Crystal record: MoSeTe (Imm2)

This crystal was derived from MoSeTe (C2/m; itself made from MoTe2 by substitution) by rearranging the Se and Te atoms into a pattern of space group Imm2.

Structure relaxed by rev-vdW-DF2 in the program VASP. Also run on that structure: the hybrid HSE06 (VASP).

Computing times, on virtual CPUs of a shared server
Method | k-points | One run
rev-vdW-DF2 (VASP) | 7×4×7 | 2.6 min on 8 CPUs
HSE06 (VASP) | 4×3×4 | 23 min on 16 CPUs
One run is the wall time to compute the 12-atom cell from scratch, at fixed geometry with those k-points, plus any analysis of its bands, orbitals and charges, which differs between methods.

The HSE06 k-mesh misses a band edge, which was reached by a step of 0.20 eV along the rev-vdW-DF2 bands. Spin-orbit coupling is left out of the properties listed below, though the crystal holds Te. In rev-vdW-DF2, the conduction edge lies off the points of symmetry and was only roughly located, which at times puts the electron mass 10% or more off.

Orthorhombic, Imm2 (No. 44), with a = 3.419 Å, b = 27.380 Å, c = 5.896 Å
Se 4d (0, 0.4394, 0.683), 4d (0, 0.3091, 0.312)
Te 4d (0, 0.1812, 0.308), 4d (0, 0.0673, 0.681)
Mo 4d (0, 0.2496, 0.644), 2b (0, 1/2, 0.357), 2a (0, 0, 0.340)

Band gap (eV): rev-vdW-DF2 gives 0.72, HSE06 gives 1.20
Formation energy (eV/atom): rev-vdW-DF2 gives −0.460
Volume per atom (Å³): rev-vdW-DF2 gives 23.00
Harmonic-mean electron mass (m_e): rev-vdW-DF2 gives 0.561
Harmonic-mean hole mass (m_e): rev-vdW-DF2 gives 1.42

In rev-vdW-DF2 the gap is indirect; the valence edge is mainly Mo d; the conduction edge is mainly Mo d. mBJ in the program VASP has no result, as it failed a test of convergence.